Computed properties of Fe2Co5Ni (I4/mmm)

The starting structure is a calculated one from the Alexandria database (agm005942211).

PBEsol: plane-wave DFT (VASP), gave the structure
HSE06: hybrid DFT (our DFT code), at the PBEsol geometry
PET-OMat-S: machine-learned potential, relaxed for itself

Computing times, on virtual CPUs of a shared AMD EPYC server
Method | k-points | One run
PBEsol (VASP) | 11×11×11 | not given
r2SCAN (our DFT code) | 11×11×11 | 2.2 min on 1 CPU
HSE06 (our DFT code) | 9×9×9 | 99 s on 16 CPUs
PET-OMat-S | n/a | under 1 s on 1 CPU
PBEsol+DMFT (w2dynamics) | 12×12×12 | not given
One run is the wall time to compute the 8-atom cell from scratch, at fixed geometry with those k-points, plus any analysis of its bands, orbitals and charges, which differs between methods. DMFT's k-points and times are for primitive cells, which can have fewer atoms, and one run covers its bands and all the iterations of its loop.

The anisotropy is the energy with the spins across an axis, as a mean over such directions, less that with them along it. Here that axis is the crystal's main axis of symmetry. It is the spin-orbit part alone, with no dipolar or shape energy, for a perfectly ordered crystal at 0 K, from the magnetic force theorem on a finer k-mesh than the one listed (in the first method, 18×18×18). In tests on 17 metals, PBEsol gave the measured sign for 16, but came within a factor of two for only 10. HSE06 tends to make a metal's bands too wide and its moments too large, so a GGA is often nearer to measurement. Bulk Fe2Co5Ni was computed with parallel spins. At its relaxed geometry under PBEsol, one antiparallel start ends about 85 meV per magnetic atom higher, and no other order was tried.

Property | Method and value
Formation energy (eV/atom) | PBEsol gives 0.004, PET-OMat-S gives −0.009
Spin moment per atom (μB) | PBEsol gives 1.68, HSE06 gives 2.07
Volume per atom (Å³) | PBEsol gives 10.57, PET-OMat-S gives 11.03
Magnetocrystalline anisotropy (positive for an easy axis), in meV/atom | PBEsol gives −0.008
Magnetocrystalline anisotropy per volume (positive for an easy axis), in MJ/m³ | PBEsol gives −0.12

It has no band gap in PBEsol, and the states at the Fermi level are mainly Co d. It has none in HSE06 either. Dynamical mean-field theory (PBEsol+DMFT in w2dynamics; U = 7.3 eV and J = 0.88 eV on Co d; U = 6.6 eV and J = 0.82 eV on Fe d; U = 8.5 eV and J = 0.93 eV on Ni d) describes the paramagnet at 600 K. Such results depend on U and J. The paramagnet is a bad metal, in which d electrons of Fe scatter too strongly to form quasiparticles, so it has no mass enhancement. It has unscreened d moments of up to 1.9 μB.

At 0 K, PBEsol finds no imaginary vibration at the zone centre.

The crystal is tetragonal, I4/mmm (No. 139), with a = 4.928 Å, c = 6.962 Å. Its sites are Fe 4c (0, 1/2, 0); Co 2a (0, 0, 0), 8f (1/4, 1/4, 1/4); Ni 2b (0, 0, 1/2).